SrNiSnH (P4/nmm)

The starting structure is that of CaNiGeH (P4/nmm), with Ca replaced by Sr and Ge replaced by Sn.

Structure relaxed by LDA in the program VASP. Relaxed separately: the machine-learned potential PET-OMat-S.

Computing times, on virtual CPUs of a shared server
Method | k-points | One run
LDA (VASP) | 8×8×5 | 4 min on 1 CPU
PET-OMat-S | n/a | under 1 s on 1 CPU
One run is the wall time to compute the 8-atom cell from scratch, at fixed geometry with those k-points, plus any analysis of its bands, orbitals and charges, which differs between methods.

A machine-learned potential finds that this structure, once disturbed, distorts and gains at least 18 meV per atom. The density of states is a broadened average over interpolated bands, and can be 20% or more from the value at the Fermi level itself. The properties listed below are for a state with no moment on Ni. The k-mesh alone can make changes of about 3% in the density of states, so its trend here is hardly resolved.

The crystal is tetragonal (P4/nmm). Its primitive cell in JSON:
{"lattice_angstrom": [[0.0, 0.0, 4.2772], [-4.2772, 0.0, 0.0], [0.0, -7.9102, 0.0]], "species": ["H", "H", "Ni", "Ni", "Sr", "Sr", "Sn", "Sn"], "fractional": [[0.0, 0.0, 0.0], [0.5, 0.5, 0.0], [0.0, 0.0, 0.5], [0.5, 0.5, 0.5], [0.0, 0.5, 0.85], [0.5, 0.0, 0.15], [0.0, 0.5, 0.3434], [0.5, 0.0, 0.6566]]}

Formation energy (eV/atom): LDA gives −0.524, PET-OMat-S gives −0.416
Volume per atom (Å³): LDA gives 18.09, PET-OMat-S gives 19.86
Density of states at E_F (states/eV per atom): LDA gives 0.35

It has no band gap in LDA.

At 0 K, PET-OMat-S finds it unstable, with imaginary vibration at the zone centre (down to 45i cm⁻¹).